Relaxed structures: InTaS2Se2

In InTaS2Se2, one In atom in 4 was replaced by Ti, Cd or Sn. All runs used one cell of 24 atoms, in which the atoms and the lattice relaxed.

Ti substituting for In in InTaS2Se2 (Pm), 1 in 4, relaxed in PBE+D3(BJ) (VASP):
24
Lattice="0 -6.2646 -5.9273 0 -6.5417 5.738 -7.1057 -0.1385 5.8327" pbc="T T T"
Ta 0 -6.254 -5.789
Se -1.803 -7.271 -1.681
In -1.816 -9.564 -0.156
In -1.737 -3.161 -0.062
Ta -3.553 -6.393 0.043
S -1.804 -11.879 1.314
S -3.589 -8.389 1.374
S -1.748 -5.476 1.408
S -5.329 -5.269 1.379
S -3.634 -2.148 1.435
Se -7.003 -10.812 4.153
Se -3.656 -10.812 4.153
Se -5.329 -7.65 4.208
Se -1.75 -7.41 4.152
Se -7.093 -4.572 4.233
Se -3.565 -4.572 4.233
Se -5.329 -0.982 4.25
Ti -5.329 -9.8 5.709
In -5.329 -3.276 5.728
Ta -7.088 -6.676 5.892
Ta -3.57 -6.676 5.892
S -7.025 -8.69 7.173
S -5.329 -5.619 7.209
S -7.07 -2.124 7.301

Cd substituting for In in InTaS2Se2 (Pm), 1 in 4, relaxed in PBE+D3(BJ) (VASP):
24
Lattice="0 -6.5294 -5.9339 0 -6.8658 5.7924 -7.0652 -0.1682 5.8631" pbc="T T T"
Ta -0.014 -6.607 -5.688
Se -1.755 -7.583 -1.652
Se -0.054 -4.642 -1.54
In -1.716 -9.909 -0.25
In -1.817 -3.211 -0.179
Ta -3.519 -6.775 0.175
S -1.772 -12.425 1.323
S -3.539 -8.88 1.33
S -0.06 -8.813 1.441
S -1.76 -5.728 1.393
S -5.299 -5.827 1.468
S -3.473 -2.116 1.512
Se -1.778 -7.751 4.211
Se -5.299 -7.709 4.204
Se -6.984 -11.537 4.28
Se -3.614 -11.537 4.28
Se -3.478 -4.81 4.323
Se -5.299 -1.032 4.276
In -5.299 -3.354 5.587
Cd -5.299 -10.063 5.789
Ta -7.036 -7.003 5.997
Ta -3.562 -7.003 5.997
S -5.299 -5.927 7.257
S -7.059 -2.351 7.264

Sn substituting for In in InTaS2Se2 (Pm), 1 in 4, relaxed in PBE+D3(BJ) (VASP):
24
Lattice="0 -6.4838 -5.9332 0 -6.76 5.7276 -7.1737 -0.1381 5.8304" pbc="T T T"
Se -0.027 -11.213 -1.687
Se -1.798 -7.514 -1.657
In -1.803 -9.841 -0.248
In -1.783 -3.219 -0.145
Ta -7.17 -6.721 0.075
Ta -3.591 -6.721 0.075
Ta -0.02 -6.624 0.133
S -1.762 -12.3 1.303
S -5.38 -5.587 1.307
S -3.588 -8.743 1.351
S -1.825 -5.678 1.406
S -3.608 -2.116 1.387
Se -3.56 -11.351 4.143
Se -5.38 -7.683 4.203
Se -1.789 -7.652 4.173
Se -7.156 -4.739 4.276
Se -3.604 -4.739 4.276
Se -5.38 -1.064 4.265
Sn -5.38 -10.004 5.513
In -5.38 -3.37 5.727
Ta -3.567 -6.762 5.963
S -7.153 -8.876 7.115
S -5.38 -5.81 7.26
S -7.173 -2.259 7.284
